Crystal record: V2TaNbO8 (Immm)

V2TaNbO8 was modelled from VNbO4 (Cmmm; itself made from VO2 by substitution) by replacing 50% of the Nb by Ta in an ordered pattern.

How was it computed?
VASP relaxed the cell in PBE, with PBE PAW potentials (O, V_sv, Nb_sv, Ta_pv), a 520 eV cutoff, Gaussian smearing of 0.1 eV. A copy was also relaxed with the machine-learned potential PET-OMat-S.

Computing times, on virtual CPUs of a shared server
Method | k-points | One run
PBE (VASP) | 7×7×7 | 3.5 min on 6 CPUs
PET-OMat-S | n/a | under 1 s on 1 CPU
One run is the wall time to compute the 12-atom cell from scratch, at fixed geometry with those k-points, plus any analysis of its bands, orbitals and charges, which differs between methods.

The density of states is a broadened average over interpolated bands, and can be 20% or more from the value at the Fermi level itself. PBE often misses the gap of magnetic compounds like this one. Bulk V2TaNbO8 was computed with parallel spins. At its relaxed geometry under PBE, one antiparallel start ends about 110 meV per magnetic atom higher, and no other order was tried.

Where are the atoms?
data_V2TaNbO8
_symmetry_space_group_name_H-M 'Immm'
_symmetry_Int_Tables_number 71
_cell_length_a 6.04
_cell_length_b 6.62
_cell_length_c 6.734
_cell_angle_alpha 90
_cell_angle_beta 90
_cell_angle_gamma 90
loop_
_atom_site_label
_atom_site_fract_x
_atom_site_fract_y
_atom_site_fract_z
O1 0.2512 0 0.3024
O2 0 0.1974 0
O3 0.5 0.198 0
V1 0.2517 0 0
Ta1 0 0.5 0
Nb1 0 0 0.5

What is known of its stability?
At 0 K, PET-OMat-S finds it unstable, with imaginary vibration at the zone centre (down to 94i cm⁻¹).

What does the calculation predict?
Property | Method and value
Formation energy (eV/atom) | PBE gives −2.547
Spin moment per atom (μB) | PBE gives 0.33
Volume per atom (Å³) | PBE gives 11.22, PET-OMat-S gives 11.58
Density of states within 0.4 eV of E_F (states/eV per atom) | PBE gives 0.52

It has no band gap in PBE, and the states at the Fermi level are mainly V d.